Sc2GaBAl4N8 (I-4m2)

Sc2GaBAl4N8 was built from InGaAl2N4 (P-42m; itself made from GaAl3N4 by substitution) by replacing In by Sc, then replacing 50% of the Ga by B in an ordered pattern.

PBEsol: plane-wave DFT (Quantum ESPRESSO), gave the structure
HSE06: hybrid DFT (VASP), at the PBEsol geometry
PET-OMat-S: machine-learned potential, relaxed for itself

Computing times, on virtual CPUs of a shared server
Method | k-points | One run
PBEsol (Quantum ESPRESSO) | 5×5×5 | 4.3 min on 8 CPUs
r2SCAN+rVV10 (VASP) | 5×5×5 | not given
HSE06 (VASP) | 3×3×3 | not given
PET-OMat-S | n/a | under 1 s on 1 CPU
One run is the wall time to compute the 16-atom cell from scratch, at fixed geometry with those k-points, plus any analysis of its bands, orbitals and charges, which differs between methods.

A machine-learned potential finds that this structure, once disturbed, distorts and gains at least 59 meV per atom. The HSE06 k-mesh misses a band edge, which was reached by a step of 0.10 eV along the PBEsol bands.

Method | Band gap (eV) | Formation energy (eV/atom) | Volume per atom (Å³) | Bulk modulus (GPa)
PBEsol | 2.55 | −1.188 | 10.85 | n/a
HSE06 | 3.90 | n/a | n/a | n/a
PET-OMat-S | n/a | −1.101 | 11.13 | 179

In PBEsol the gap is indirect; the valence edge is mainly N p.

At 0 K, PET-OMat-S finds no imaginary vibration at the zone centre.

The crystal is tetragonal (I-4m2). Its primitive cell in extended XYZ format, in Å:
16
Lattice="4.4601 -4.4601 0 4.4601 4.4601 0 -4.4601 0 4.3639" pbc="T T T"
N 1.084 1.084 3.197
N 0.961 -3.499 3.329
N -1.084 -1.084 3.197
N 3.499 -0.961 3.329
N 3.376 1.084 1.166
N 3.499 -3.499 1.035
N 5.544 -1.084 1.166
N 0.961 -0.961 1.035
Al 4.445 2.23 2.182
Al 0.015 2.23 2.182
Al 2.23 4.445 2.182
Al 2.23 0.015 2.182
B 0 0 0
Ga 4.46 0 0
Sc 2.23 -2.23 4.348
Sc 2.23 -2.23 0.016

Sc has 4 N at 2.01 to 2.06 Å; Al has 4 N at 1.87 to 1.97 Å; Ga has 4 N at 1.93 Å.